Crystal record: Zr5NO2 (C2/c)

The starting structure is a calculated one from the Alexandria database (agm005956592).

The geometry is from r2SCAN (our DFT code, 500 eV cutoff) under symmetry constraints. Single-point runs followed with the hybrid HSE06 (our DFT code). Values from PBEsol (our DFT code) and the machine-learned potential MACE-MPA-0 follow a separate relaxation.

Computing times, on virtual CPUs of a shared AMD EPYC server
Method | k-points | One run
r2SCAN (our DFT code) | 6×6×4 | 1.7 min on 1 CPU
r2SCAN (VASP) | 6×6×4 | not given
PBEsol (our DFT code) | 6×6×4 | 86 s on 1 CPU
MVS (VASP) | 6×6×4 | not given
r2SCAN+rVV10 (our DFT code) | 6×6×4 | 78 s on 1 CPU
HSE06 (our DFT code) | 6×6×4 | 91 s on 8 CPUs
MACE-MPA-0 | n/a | under 1 s on 1 CPU
One run is the wall time to compute the 16-atom cell from scratch, at fixed geometry with those k-points, plus any analysis of its bands, orbitals and charges, which differs between methods.

HSE06 tends to make a metal's bands too wide and its moments too large, so a GGA is often nearer to measurement. The density of states is a broadened average over interpolated bands, and can be 20% or more from the value at the Fermi level itself.

{"space_group": "C2/c (No. 15)", "abc_angstrom": [10.95, 5.625, 8.356], "angles": [90, 110.87, 90], "sites": [["N", "4a", 0, 0, 0], ["O", "8f", 0.1005, 0.4985, 0.1901], ["Zr", "4e", 0, 0.167, 0.25], ["Zr", "8f", 0.402, 0.1752, 0.0549], ["Zr", "8f", 0.2974, 0.3369, 0.3517]]}

Property | Method and value
Formation energy (eV/atom) | r2SCAN gives −1.947, PBEsol gives −1.896, MACE-MPA-0 gives −1.809
Volume per atom (Å³) | r2SCAN gives 15.03, PBEsol gives 14.64, MACE-MPA-0 gives 15.24
Bulk modulus (GPa) | PBEsol gives 187, MACE-MPA-0 gives 182
Density of states within 0.4 eV of E_F (states/eV per atom) | r2SCAN gives 0.45, HSE06 gives 0.33, PBEsol gives 0.50
Shear modulus (GPa) | PBEsol gives 110, MACE-MPA-0 gives 87
Debye temperature from elasticity (K) | PBEsol gives 531, MACE-MPA-0 gives 477
Highest phonon at Γ (cm⁻¹) | PBEsol gives 521, MACE-MPA-0 gives 464

It has no band gap in r2SCAN, and the states at the Fermi level are mainly Zr d. It has none in HSE06 either.

At 0 K, PBEsol finds no imaginary vibration at the zone centre.